Magnetic moments of LiEuBi (Pnma)

The starting structure is Materials Project mp-1095380.

VASP relaxed the atoms and the lattice in PBE+U, with PBE PAW potentials (Li_sv, Eu, Bi), a 520 eV cutoff, Gaussian smearing of 0.1 eV, U = 6 eV on Eu f and 6×3×2 k-points along the computed cell's own vectors. The spins are collinear and spin–orbit coupling is left out, so no moment has an orbital part. An atom's moment is the part within a sphere round it, so the atoms' moments needn't add up to the cell's. In a test, a search of spin orders like the one below ended with antiparallel spins for three in four known antiferromagnets, and with parallel ones for seven in eight ferromagnets.

Computing times, on virtual CPUs of a shared Intel Xeon server
Method | k-points | Work | Runs | Total CPU time
PBE+U (VASP) | 6×3×2 | 1 cell of 24 atoms, relaxed | 11 | 26 h
A total includes any relaxation, mostly from another method's geometry, and further runs for band edges, spin states, other properties or references, whose cells and meshes can differ.

The PBE+U formation energy is against the pure elements, each relaxed by the same method, and has no fitted corrections. In a test on known compounds, such values lay typically 0.05 eV per atom from measured enthalpies, and over 0.18 in one case of ten. It doesn't show whether the crystal is stable against other compounds.

The crystal is orthorhombic (Pnma). Its 24-atom cell in extended XYZ format, in Å:
24
Lattice="0 -4.9169 0 -8.1243 0 0 0 0 -17.2779" pbc="T T T"
Li -6.832 -3.688 -16.627
Li -2.77 -3.688 -13.61
Li -1.292 -1.229 -9.29
Li -5.354 -1.229 -12.307
Li -6.832 -3.688 -7.988
Li -2.77 -3.688 -4.971
Li -1.292 -1.229 -0.651
Li -5.354 -1.229 -3.668
Eu -8.082 -3.688 -11.168
Eu -4.02 -3.688 -10.429
Eu -0.042 -1.229 -14.749
Eu -4.104 -1.229 -15.487
Eu -8.082 -3.688 -2.529
Eu -4.02 -3.688 -1.79
Eu -0.042 -1.229 -6.11
Eu -4.104 -1.229 -6.849
Bi -5.881 -3.688 -13.775
Bi -1.819 -3.688 -16.461
Bi -2.243 -1.229 -12.141
Bi -6.305 -1.229 -9.456
Bi -5.881 -3.688 -5.136
Bi -1.819 -3.688 -7.822
Bi -2.243 -1.229 -3.502
Bi -6.305 -1.229 -0.817

Spin moments in μB, in the same order of atoms:
PBE+U: 0.00 0.00 0.00 0.00 0.00 0.00 0.00 0.00 6.75 6.75 6.75 6.75 −6.75 −6.75 −6.75 −6.75 −0.06 −0.02 −0.06 −0.02 0.06 0.02 0.06 0.02

Net spin moment of the 24-atom cell: PBE+U gives 0.00 μB
Formation energy: PBE+U gives −0.828 eV/atom
Volume: PBE+U gives 28.76 Å³ per atom

In PBE+U the state given has antiparallel spins that cancel, and a gap at the computed k-points. Its spins started with sizes of 7 μB on Eu. The cell was doubled to hold this order. The crystal was first relaxed from a start with parallel spins, and two other patterns of signs were then tried at that geometry. The lower lay 2 meV per atom of Eu below the first state, so it was relaxed in its turn and is the one given. The first had parallel spins, with a net moment of 56.00 μB for this cell. So small a difference leaves the true order open. The relaxation kept the symmetry of the atoms and their starting spins. Any distortions of under 0.02 Å were then averaged out.